Relaxed structures: SnGeSi10

Biaxial strain was applied to SnGeSi10 in the (010) plane. Positive strain is tensile. Indices refer to the conventional cell of the ordered crystal (Cm). The atoms and the rest of the lattice relaxed, so that the only stress is the imposed one.

SnGeSi10 (Cm), -1.2% biaxial strain in the (010) plane, relaxed in PBE (VASP):
12
Lattice="0 0 3.9721 -0.0006 -6.756 0 9.566 3.3867 -1.9862" pbc="T T T"
Si 0.974 -4.503 0
Si 1.657 -2.252 0
Si 4.022 -2.243 0
Si 4.733 0.029 0
Si 7.059 0.126 0
Si 7.921 2.267 0
Si 1.641 -5.622 1.986
Si 7.105 -3.493 1.986
Si 4.746 -3.389 1.986
Ge 0.793 -1.142 1.986
Sn 7.983 -1.111 1.986
Si 3.975 1.114 1.986

SnGeSi10 (Cm), -2.4% biaxial strain in the (010) plane, relaxed in PBE (VASP):
{"group": "Cm", "cell": {"a": 20.036, "b": 4.0, "c": 6.674, "beta": 109.4}, "sites": [["Ge", "2a", 0.4583, 0, 0.129], ["Si", "2a", 0.086, 0.5, 0.25], ["Si", "2a", 0.1284, 0, 0.1475], ["Si", "2a", 0.1309, 0.5, 0.6137], ["Si", "2a", 0.2521, 0, 0.2534], ["Si", "2a", 0.253, 0.5, 0.7481], ["Si", "2a", 0.2895, 0.5, 0.1226], ["Si", "2a", 0.2921, 0, 0.6285], ["Si", "2a", 0.4136, 0.5, 0.2466], ["Si", "2a", 0.4146, 0, 0.7468], ["Si", "2a", 0.4488, 0.5, 0.6169], ["Sn", "2a", 0.083, 0, 0.747]]}

SnGeSi10 (Cm), -3.6% biaxial strain in the (010) plane, relaxed in PBE (VASP):
{"group": "Cm", "cell": {"a": 19.79, "b": 4.034, "c": 6.592, "beta": 109.4}, "sites": [["Ge", "2a", 0.458, 0, 0.1306], ["Si", "2a", 0.086, 0.5, 0.248], ["Si", "2a", 0.128, 0, 0.1486], ["Si", "2a", 0.1308, 0.5, 0.6142], ["Si", "2a", 0.2524, 0, 0.2523], ["Si", "2a", 0.2536, 0.5, 0.7471], ["Si", "2a", 0.289, 0.5, 0.1231], ["Si", "2a", 0.2918, 0, 0.6292], ["Si", "2a", 0.4138, 0.5, 0.2462], ["Si", "2a", 0.415, 0, 0.7468], ["Si", "2a", 0.4484, 0.5, 0.6185], ["Sn", "2a", 0.0834, 0, 0.7453]]}

SnGeSi10 (Cm), -3.6% biaxial strain in the (010) plane, other dimensions held, relaxed in PBE (VASP):
12
Lattice="-0.0023 0.0002 3.9487 -0.0006 -6.5918 -0.0003 9.3347 3.3044 -1.9797" pbc="T T T"
Si 0.962 -4.405 -0.002
Si 1.614 -2.191 -0.001
Si 3.934 -2.192 -0.003
Si 4.607 0.038 -0.002
Si 6.889 0.123 -0.004
Si 7.733 2.227 -0.004
Si 1.588 -5.488 1.973
Si 6.935 -3.419 1.97
Si 4.621 -3.299 1.972
Ge 0.776 -1.128 1.973
Sn 7.786 -1.074 1.971
Si 3.88 1.08 1.972
